Relaxed structures: Cs2Au2Br5Cl

Biaxial strain was applied to Cs2Au2Br5Cl in the (001) plane. Positive strain is tensile. Indices refer to the conventional cell of the ordered crystal (Fmm2). On the tetragonal axes of the simpler crystal in which Cl and Br aren't told apart, (001) is of the type {110}. The atoms and the rest of the lattice relaxed, so that the only stress is the imposed one.

Cs2Au2Br5Cl (Fmm2), -3% biaxial strain in the (001) plane, relaxed in PBE (VASP):
{"group": "Fmm2", "cell": {"a": 10.79, "b": 11.409, "c": 11.391}, "sites": [["Au", "4a", 0, 0, 0.0032], ["Au", "4a", 0, 0, 0.5007], ["Br", "4a", 0, 0, 0.7854], ["Br", "8c", 0, 0.2147, 0.4989], ["Br", "8d", 0.2351, 0, 0.0022], ["Cl", "4a", 0, 0, 0.2101], ["Cs", "8b", 0.25, 0.25, 0.2492]]}

Cs2Au2Br5Cl (Fmm2), -1.5% biaxial strain in the (001) plane, relaxed in PBE (VASP):
{"group": "Fmm2", "cell": {"a": 10.957, "b": 11.585, "c": 11.283}, "sites": [["Au", "4a", 0, 0, 0.0032], ["Au", "4a", 0, 0, 0.5006], ["Br", "4a", 0, 0, 0.7835], ["Br", "8c", 0, 0.2112, 0.4989], ["Br", "8d", 0.2305, 0, 0.0022], ["Cl", "4a", 0, 0, 0.2119], ["Cs", "8b", 0.25, 0.25, 0.2493]]}

Cs2Au2Br5Cl (Fmm2), +1.5% biaxial strain in the (001) plane, relaxed in PBE (VASP):
{"group": "Fmm2", "cell": {"a": 11.291, "b": 11.938, "c": 11.092}, "sites": [["Au", "4a", 0, 0, 0.0035], ["Au", "4a", 0, 0, 0.5003], ["Br", "4a", 0, 0, 0.7798], ["Br", "8c", 0, 0.205, 0.4985], ["Br", "8d", 0.2222, 0, 0.0025], ["Cl", "4a", 0, 0, 0.2159], ["Cs", "8b", 0.25, 0.25, 0.2493]]}

Cs2Au2Br5Cl (Fmm2), +3% biaxial strain in the (001) plane, relaxed in PBE (VASP):
{"group": "Fmm2", "cell": {"a": 11.458, "b": 12.114, "c": 11.012}, "sites": [["Au", "4a", 0, 0, 0.0036], ["Au", "4a", 0, 0, 0.5001], ["Br", "4a", 0, 0, 0.778], ["Br", "8c", 0, 0.2021, 0.4983], ["Br", "8d", 0.2184, 0, 0.0026], ["Cl", "4a", 0, 0, 0.2178], ["Cs", "8b", 0.25, 0.25, 0.2493]]}

Cs2Au2Br5Cl (Fmm2), +3% biaxial strain in the (001) plane, other dimensions held, relaxed in PBE (VASP):
{"group": "Fmm2", "cell": {"a": 11.458, "b": 12.114, "c": 11.183}, "sites": [["Au", "4a", 0, 0, 0.003], ["Au", "4a", 0, 0, 0.5013], ["Br", "4a", 0, 0, 0.7811], ["Br", "8c", 0, 0.2017, 0.4991], ["Br", "8d", 0.2186, 0, 0.0022], ["Cl", "4a", 0, 0, 0.2137], ["Cs", "8b", 0.25, 0.25, 0.2492]]}
